Relaxed structures: Sn2GeTe3

A uniaxial stress strained Sn2GeTe3 along [0001]. Positive strain is tensile. Indices refer to the conventional cell of the ordered crystal (P-3m1). On the cubic axes of the simpler crystal in which Ge and Sn aren't told apart, [0001] is of the type <111>. The atoms and the rest of the lattice relaxed, so that the only stress is the imposed one.

Sn2GeTe3 (P-3m1), -1% uniaxial strain along [0001], relaxed in PBE (GPAW):
{"group": "P-3m1", "cell": {"a": 4.437, "c": 10.811}, "sites": [["Ge", "1b", 0, 0, 0.5], ["Sn", "2d", "1/3", "2/3", 0.8257], ["Te", "1a", 0, 0, 0], ["Te", "2d", "1/3", "2/3", 0.3491]]}

Sn2GeTe3 (P-3m1), +1% uniaxial strain along [0001], relaxed in PBE (GPAW):
{"group": "P-3m1", "cell": {"a": 4.4, "c": 11.029}, "sites": [["Ge", "1b", 0, 0, 0.5], ["Sn", "2d", "1/3", "2/3", 0.8259], ["Te", "1a", 0, 0, 0], ["Te", "2d", "1/3", "2/3", 0.3491]]}

Sn2GeTe3 (P-3m1), +2% uniaxial strain along [0001], relaxed in PBE (GPAW):
{"group": "P-3m1", "cell": {"a": 4.386, "c": 11.138}, "sites": [["Ge", "1b", 0, 0, 0.5], ["Sn", "2d", "1/3", "2/3", 0.8259], ["Te", "1a", 0, 0, 0], ["Te", "2d", "1/3", "2/3", 0.3492]]}

Sn2GeTe3 (P-3m1), +2% uniaxial strain along [0001], other dimensions held, relaxed in PBE (GPAW):
{"group": "P-3m1", "cell": {"a": 4.422, "c": 11.138}, "sites": [["Ge", "1b", 0, 0, 0.5], ["Sn", "2d", "1/3", "2/3", 0.826], ["Te", "1a", 0, 0, 0], ["Te", "2d", "1/3", "2/3", 0.349]]}
